Relaxed structures: Sc2CrF8

Films of Sc2CrF8 with (110) faces were cut to different thicknesses. Each has the bulk's composition, and bare surfaces. Indices refer to the conventional cell of the ordered crystal (C2/m). The in-plane lattice was held at the bulk's, and all atoms relaxed.

Sc2CrF8 (C2/m), spin-polarized, relaxed in PBEsol:
{"group": "C2/m", "cell": {"a": 8.513, "b": 6.469, "c": 5.154, "beta": 102.75}, "sites": [["Cr", "2a", 0, 0, 0], ["F", "4i", 0.0601, 0.5, 0.7383], ["F", "4i", 0.1673, 0, 0.8069], ["F", "8j", 0.1478, 0.1919, 0.3093], ["Sc", "4i", 0.181, 0.5, 0.4359]]}

Sc2CrF8 (C2/m), spin-polarized, relaxed in r2SCAN:
{"group": "C2/m", "cell": {"a": 8.573, "b": 6.479, "c": 5.147, "beta": 102.76}, "sites": [["Cr", "2a", 0, 0, 0], ["F", "4i", 0.0604, 0.5, 0.7396], ["F", "4i", 0.1678, 0, 0.806], ["F", "8j", 0.1476, 0.1925, 0.3099], ["Sc", "4i", 0.1808, 0.5, 0.4358]]}

Sc2CrF8 (C2/m), spin-polarized, relaxed in r2SCAN+rVV10:
{"group": "C2/m", "cell": {"a": 8.576, "b": 6.453, "c": 5.097, "beta": 102.87}, "sites": [["Cr", "2a", 0, 0, 0], ["F", "4i", 0.0612, 0.5, 0.7429], ["F", "4i", 0.1677, 0, 0.8056], ["F", "8j", 0.1472, 0.1927, 0.309], ["Sc", "4i", 0.1801, 0.5, 0.4354]]}

The (110) surface of Sc2CrF8 (C2/m), 5.1 Å film, spin-polarized, relaxed in HSE06:
11
Lattice="5.2217 0.0157 0 -0.9355 5.2949 0 0 0 17.4898" pbc="T T F"
F 2.912 1.148 5.882
F 4.313 4.884 7.235
Sc 3.454 0.373 7.423
F 1.698 3.855 7.716
F 4.183 1.874 8.606
Cr 0.012 4.002 8.745
F 1.999 0.851 8.884
F 3.548 4.165 9.774
Sc 2.728 2.352 10.067
F 0.933 3.136 10.255
F 3.27 1.577 11.608

The (110) surface of Sc2CrF8 (C2/m), 5.1 Å film, spin-polarized, relaxed in PBEsol:
11
Lattice="5.1537 0 0 -0.9392 5.2628 0 0 0 17.4898" pbc="T T F"
F 2.84 0.928 5.986
F -0.835 4.776 7.185
Sc 3.463 0.254 7.538
F 1.709 3.662 7.832
F 4.129 1.88 8.562
Cr 0 3.976 8.745
F 1.964 0.809 8.928
F 3.444 4.29 9.657
Sc 2.63 2.435 9.951
F 0.835 3.175 10.305
F 3.253 1.761 11.504

The (110) surface of Sc2CrF8 (C2/m), 5.1 Å film, spin-polarized, relaxed in r2SCAN:
11
Lattice="5.1493 -0.0039 0 -0.9424 5.289 0 0 0 17.4898" pbc="T T F"
F 2.805 0.924 6.007
F -0.819 4.824 7.175
Sc 3.471 0.246 7.546
F 1.727 3.662 7.845
F 4.121 1.903 8.551
Cr -0.003 3.995 8.745
F 1.965 0.794 8.938
F 3.416 4.325 9.645
Sc 2.615 2.451 9.943
F 0.813 3.166 10.315
F 3.281 1.773 11.482

The (110) surface of Sc2CrF8 (C2/m), 5.1 Å film, spin-polarized, relaxed in r2SCAN+rVV10:
11
Lattice="5.099 -0.0115 0 -0.9411 5.282 0 0 0 17.4898" pbc="T T F"
F 2.756 0.92 6.025
F -0.804 4.816 7.166
Sc 3.438 0.235 7.554
F 1.716 3.629 7.85
F 4.089 1.895 8.547
Cr -0.009 3.989 8.745
F 1.933 0.789 8.943
F 3.366 4.337 9.639
Sc 2.585 2.449 9.936
F 0.786 3.161 10.324
F 3.267 1.764 11.465

The (110) surface of Sc2CrF8 (C2/m), 10.2 Å film, spin-polarized, relaxed in HSE06:
22
Lattice="5.2217 0.0157 0 -0.9355 5.2949 0 0 0 22.5928" pbc="T T F"
F 2.755 1.379 5.77
F 1.225 4.04 7.223
Sc 3.113 0.473 7.303
F 3.922 4.928 7.574
F 3.753 2.045 8.5
Cr -0.098 3.828 8.694
F 2.037 0.495 9.097
F 1.242 2.931 9.788
Sc 2.802 1.89 10.403
F 3.794 3.787 10.351
F 4.643 1.083 10.895
F 2.486 0.349 11.698
F 2.399 2.94 12.241
Sc 3.391 4.838 12.19
F -0.27 3.781 12.805
F -0.129 0.921 13.496
Cr 1.07 2.883 13.899
F 2.44 4.682 14.093
F 2.272 1.799 15.019
Sc 4.017 0.959 15.29
F -0.253 2.672 15.37
F 4.375 0.054 16.822

The (110) surface of Sc2CrF8 (C2/m), 10.2 Å film, spin-polarized, relaxed in PBEsol:
22
Lattice="5.1537 0 0 -0.9392 5.2628 0 0 0 22.5928" pbc="T T F"
F 2.679 1.3 5.794
Sc 3.047 0.431 7.342
F 1.177 3.943 7.283
F 3.848 4.832 7.57
F 3.704 1.986 8.523
Cr -0.125 3.8 8.73
F 1.923 0.513 9.102
F 1.2 2.952 9.839
F 3.724 3.766 10.331
Sc 2.742 1.859 10.412
F 4.597 1.092 10.911
F 2.435 0.31 11.681
Sc 3.351 4.806 12.181
F 2.369 2.898 12.262
F -0.261 3.712 12.754
F -0.045 0.889 13.491
Cr 1.065 2.865 13.863
F 2.389 4.679 14.07
F 2.245 1.832 15.023
Sc 3.985 0.971 15.25
F -0.238 2.721 15.31
F 4.353 0.102 16.798

The (110) surface of Sc2CrF8 (C2/m), 10.2 Å film, spin-polarized, relaxed in r2SCAN:
22
Lattice="5.1493 -0.0039 0 -0.9424 5.289 0 0 0 22.5928" pbc="T T F"
F 2.652 1.368 5.789
Sc 3.06 0.47 7.318
F 1.229 3.992 7.255
F 3.885 4.939 7.558
F 3.685 2.043 8.51
Cr -0.117 3.83 8.7
F 1.968 0.488 9.109
F 1.187 2.938 9.82
F 3.71 3.791 10.336
Sc 2.741 1.873 10.418
F 4.596 1.089 10.894
F 2.429 0.314 11.699
Sc 3.342 4.819 12.175
F 2.372 2.901 12.256
F -0.254 3.758 12.772
F -0.093 0.919 13.484
Cr 1.05 2.866 13.893
F 2.397 4.649 14.083
F 2.198 1.753 15.035
Sc 3.965 0.933 15.275
F -0.296 2.704 15.338
F 4.374 0.035 16.804

The (110) surface of Sc2CrF8 (C2/m), 10.2 Å film, spin-polarized, relaxed in r2SCAN+rVV10:
22
Lattice="5.099 -0.0115 0 -0.9411 5.282 0 0 0 22.5928" pbc="T T F"
F 2.565 1.364 5.812
Sc 3.025 0.47 7.328
F 1.245 3.961 7.278
F 3.869 4.959 7.546
F 3.638 2.045 8.514
Cr -0.124 3.827 8.7
F 1.944 0.476 9.123
F 1.151 2.93 9.842
F 3.653 3.793 10.328
Sc 2.706 1.865 10.426
F 4.561 1.084 10.887
F 2.394 0.306 11.705
Sc 3.308 4.807 12.167
F 2.36 2.88 12.264
F -0.237 3.754 12.751
F -0.089 0.926 13.47
Cr 1.039 2.857 13.893
F 2.376 4.627 14.079
F 2.144 1.714 15.047
Sc 3.929 0.921 15.265
F -0.331 2.723 15.315
F 4.389 0.026 16.78

The (110) surface of Sc2CrF8 (C2/m), 15.3 Å film, spin-polarized, relaxed in HSE06:
33
Lattice="5.2217 0.0157 0 -0.9355 5.2949 0 0 0 27.6958" pbc="T T F"
F 2.725 1.395 5.771
F 1.165 4.039 7.185
Sc 3.07 0.458 7.289
F 3.87 4.903 7.572
F 3.734 2.014 8.504
Cr -0.137 3.809 8.678
F 2.014 0.458 9.09
F 1.217 2.887 9.727
Sc 2.772 1.864 10.392
F 3.78 3.763 10.369
F 4.597 1.055 10.953
F 2.41 0.316 11.691
F 2.304 2.915 12.158
Sc 3.287 4.798 12.22
F -0.374 3.768 12.914
F 4.823 0.946 13.593
Cr 0.96 2.709 13.848
F 2.318 4.489 14.102
F 2.294 1.651 14.781
Sc 3.854 0.636 15.476
F -0.384 2.504 15.538
F -0.49 5.103 16.005
F 2.544 4.379 16.743
F 3.361 1.671 17.326
Sc 4.369 3.571 17.304
F 0.703 2.532 17.969
F -0.094 4.961 18.606
Cr 2.057 1.61 19.018
F 3.407 3.421 19.192
F 3.271 0.532 20.124
Sc 4.071 4.977 20.407
F 0.754 1.38 20.51
F 4.417 4.04 21.925

The (110) surface of Sc2CrF8 (C2/m), 15.3 Å film, spin-polarized, relaxed in PBEsol:
33
Lattice="5.1537 0 0 -0.9392 5.2628 0 0 0 27.6958" pbc="T T F"
F 2.609 1.306 5.817
F 1.066 3.932 7.264
Sc 2.957 0.404 7.352
F 3.744 4.789 7.598
F 3.64 1.941 8.549
Cr -0.207 3.765 8.739
F 1.853 0.465 9.121
F 1.143 2.905 9.8
Sc 2.672 1.817 10.426
F 3.682 3.717 10.382
F 4.513 1.039 10.968
F 2.326 0.269 11.708
F 2.23 2.865 12.207
Sc 3.216 4.754 12.231
F -0.392 3.712 12.914
F 4.777 0.914 13.588
Cr 0.939 2.689 13.848
F 2.255 4.464 14.108
F 2.271 1.666 14.781
Sc 3.816 0.623 15.465
F -0.352 2.513 15.489
F -0.448 5.109 15.988
F 2.519 4.339 16.728
F 3.35 1.66 17.314
Sc 4.36 3.56 17.27
F 0.736 2.473 17.895
F 0.026 4.913 18.575
Cr 2.086 1.612 18.957
F 3.392 3.436 19.147
F 3.288 0.589 20.098
Sc 4.075 4.974 20.344
F 0.813 1.446 20.431
F 4.423 4.071 21.879

The (110) surface of Sc2CrF8 (C2/m), 15.3 Å film, spin-polarized, relaxed in r2SCAN:
33
Lattice="5.1493 -0.0039 0 -0.9424 5.289 0 0 0 27.6958" pbc="T T F"
F 2.6 1.4 5.798
F 1.162 4.006 7.215
Sc 3.008 0.471 7.309
F 3.833 4.948 7.563
F 3.642 2.039 8.514
Cr -0.169 3.824 8.683
F 1.962 0.439 9.121
F 1.141 2.882 9.746
Sc 2.701 1.861 10.413
F 3.686 3.781 10.365
F 4.536 1.072 10.954
F 2.337 0.309 11.715
F 2.244 2.905 12.17
Sc 3.221 4.796 12.215
F -0.39 3.753 12.914
F 4.767 0.934 13.591
Cr 0.936 2.701 13.848
F 2.255 4.465 14.104
F 2.263 1.649 14.782
Sc 3.801 0.603 15.481
F -0.371 2.497 15.526
F -0.464 5.093 15.98
F 2.486 4.326 16.742
F 3.336 1.617 17.331
Sc 4.321 3.537 17.283
F 0.731 2.521 17.949
F -0.089 4.963 18.575
Cr 2.041 1.579 19.012
F 3.38 3.359 19.182
F 3.189 0.45 20.133
Sc 4.014 4.928 20.387
F 0.711 1.396 20.48
F 4.422 3.998 21.898

The (110) surface of Sc2CrF8 (C2/m), 15.3 Å film, spin-polarized, relaxed in r2SCAN+rVV10:
33
Lattice="5.099 -0.0115 0 -0.9411 5.282 0 0 0 27.6958" pbc="T T F"
F 2.531 1.424 5.822
F 1.178 3.995 7.23
Sc 2.977 0.488 7.318
F 3.821 4.991 7.554
F 3.596 2.058 8.521
Cr -0.175 3.835 8.681
F 1.948 0.433 9.139
F 1.106 2.876 9.755
Sc 2.667 1.867 10.424
F 3.631 3.798 10.362
F 4.5 1.087 10.962
F 2.296 0.314 11.727
F 2.217 2.903 12.171
Sc 3.183 4.796 12.213
F -0.393 3.747 12.91
F 4.725 0.927 13.592
Cr 0.923 2.695 13.848
F 2.22 4.452 14.104
F 2.24 1.644 14.786
Sc 3.763 0.583 15.483
F -0.371 2.487 15.524
F -0.45 5.077 15.969
F 2.446 4.293 16.734
F 3.314 1.581 17.334
Sc 4.279 3.513 17.272
F 0.741 2.515 17.941
F -0.102 4.957 18.557
Cr 2.021 1.556 19.015
F 3.349 3.321 19.175
F 3.124 0.388 20.142
Sc 3.969 4.891 20.377
F 0.668 1.396 20.466
F -0.684 3.966 21.874
